Computed properties of Ga5Al3Se8 (P3m1)

The starting structure is that of GaSe (P6_3mc), with 3/8 of the Ga replaced by Al in one ordered arrangement.

How was it computed?
Structure relaxed by PBE+D3(BJ) in the program GPAW. Also run on that structure: the hybrid HSE06@PBE (GPAW). Relaxed separately: the machine-learned potential MACE-MPA-0+D3(BJ).

Computing times, on virtual CPUs of a shared server
Method | k-points | One run
PBE+D3(BJ) (GPAW) | 8×8×1 | 2.4 min on 2 CPUs
r2SCAN (VASP) | 8×8×1 | not given
HSE06@PBE (GPAW) | 5×5×1 | 2.9 min on 4 CPUs
MACE-MPA-0+D3(BJ) | n/a | under 1 s on 1 CPU
One run is the wall time to compute the 16-atom cell from scratch, at fixed geometry with those k-points, plus any analysis of its bands, orbitals and charges, which differs between methods.

The HSE06@PBE k-mesh misses a band edge, which was reached by a step of 0.11 eV along the PBE+D3(BJ) bands.

Where are the atoms?
The crystal is trigonal (P3m1). Its primitive cell in POSCAR format:
Ga5Al3Se8
1.0
-3.7601 0 0
1.88 -3.2563 0
0 0 32.0581
Al Ga Se
3 5 8
Direct
0.3333 0.6667 0.211
0.6667 0.3333 0.7117
0 0 0.4619
0 0 0.5398
0 0 0.0391
0.3333 0.6667 0.2889
0.6667 0.3333 0.7896
0 0 0.9627
0 0 0.6759
0.6667 0.3333 0.9256
0.6667 0.3333 0.0765
0 0 0.3265
0 0 0.1752
0.3333 0.6667 0.5774
0 0 0.8272
0.3333 0.6667 0.4261

What does the calculation predict?
Property | Method and value
Band gap (eV) | PBE+D3(BJ) gives 1.01, HSE06@PBE gives 1.65
Formation energy (eV/atom) | PBE+D3(BJ) gives −0.602, MACE-MPA-0+D3(BJ) gives −0.638
Volume per atom (Å³) | PBE+D3(BJ) gives 24.53, MACE-MPA-0+D3(BJ) gives 24.74
Bulk modulus (GPa) | MACE-MPA-0+D3(BJ) gives 37

In PBE+D3(BJ) the gap is indirect; the valence edge is mainly Se p.

What is known of its stability?
At 0 K, MACE-MPA-0+D3(BJ) finds no imaginary vibration in a supercell of 64 atoms.